Relaxed structures: RhCu2Ga

In RhCu2Ga, every Cu atom was replaced by Li, Zn or Ag. Each began in the structure of RhCu2Ga, and the atoms and the lattice relaxed within its symmetry.

RhCu2Ga (P4/mmm), relaxed in r2SCAN (our DFT code):
{"group": "P4/mmm", "cell": {"a": 3.598, "c": 3.91}, "sites": [["Cu", "2e", 0, 0.5, 0.5], ["Ga", "1c", 0.5, 0.5, 0], ["Rh", "1a", 0, 0, 0]]}

RhCu2Ga (P4/mmm), relaxed in PBEsol (our DFT code):
{"group": "P4/mmm", "cell": {"a": 3.59, "c": 3.881}, "sites": [["Cu", "2e", 0, 0.5, 0.5], ["Ga", "1c", 0.5, 0.5, 0], ["Rh", "1a", 0, 0, 0]]}

RhCu2Ga (P4/mmm), relaxed in AM05 (VASP):
{"group": "P4/mmm", "cell": {"a": 3.588, "c": 3.88}, "sites": [["Cu", "2e", 0, 0.5, 0.5], ["Ga", "1c", 0.5, 0.5, 0], ["Rh", "1a", 0, 0, 0]]}

RhLi2Ga (P4/mmm), unstable to distortion according to a learned potential, relaxed in PBEsol (our DFT code):
{"group": "P4/mmm", "cell": {"a": 3.568, "c": 4.19}, "sites": [["Ga", "1c", 0.5, 0.5, 0], ["Li", "2e", 0, 0.5, 0.5], ["Rh", "1a", 0, 0, 0]]}

RhLi2Ga (P4/mmm), unstable to distortion according to a learned potential, relaxed in AM05 (VASP):
{"group": "P4/mmm", "cell": {"a": 3.567, "c": 4.199}, "sites": [["Ga", "1c", 0.5, 0.5, 0], ["Li", "2e", 0, 0.5, 0.5], ["Rh", "1a", 0, 0, 0]]}

RhZn2Ga (P4/mmm), relaxed in AM05 (VASP):
{"group": "P4/mmm", "cell": {"a": 3.738, "c": 3.878}, "sites": [["Ga", "1c", 0.5, 0.5, 0], ["Rh", "1a", 0, 0, 0], ["Zn", "2e", 0, 0.5, 0.5]]}

RhAg2Ga (P4/mmm), relaxed in PBEsol (our DFT code):
{"group": "P4/mmm", "cell": {"a": 3.784, "c": 4.236}, "sites": [["Ag", "2e", 0, 0.5, 0.5], ["Ga", "1c", 0.5, 0.5, 0], ["Rh", "1a", 0, 0, 0]]}

RhAg2Ga (P4/mmm), relaxed in AM05 (VASP):
{"group": "P4/mmm", "cell": {"a": 3.78, "c": 4.229}, "sites": [["Ag", "2e", 0, 0.5, 0.5], ["Ga", "1c", 0.5, 0.5, 0], ["Rh", "1a", 0, 0, 0]]}

RhZn2Ga (P4/mmm), held on the lattice of RhCu2Ga, relaxed in r2SCAN (our DFT code):
{"group": "P4/mmm", "cell": {"a": 3.598, "c": 3.909}, "sites": [["Ga", "1c", 0.5, 0.5, 0], ["Rh", "1a", 0, 0, 0], ["Zn", "2e", 0, 0.5, 0.5]]}

RhZn2Ga (P4/mmm), held on the lattice of RhCu2Ga, relaxed in PBEsol (our DFT code):
{"group": "P4/mmm", "cell": {"a": 3.59, "c": 3.881}, "sites": [["Ga", "1c", 0.5, 0.5, 0], ["Rh", "1a", 0, 0, 0], ["Zn", "2e", 0, 0.5, 0.5]]}

RhZn2Ga (P4/mmm), held on the lattice of RhCu2Ga, relaxed in AM05 (VASP):
{"group": "P4/mmm", "cell": {"a": 3.588, "c": 3.881}, "sites": [["Ga", "1c", 0.5, 0.5, 0], ["Rh", "1a", 0, 0, 0], ["Zn", "2e", 0, 0.5, 0.5]]}
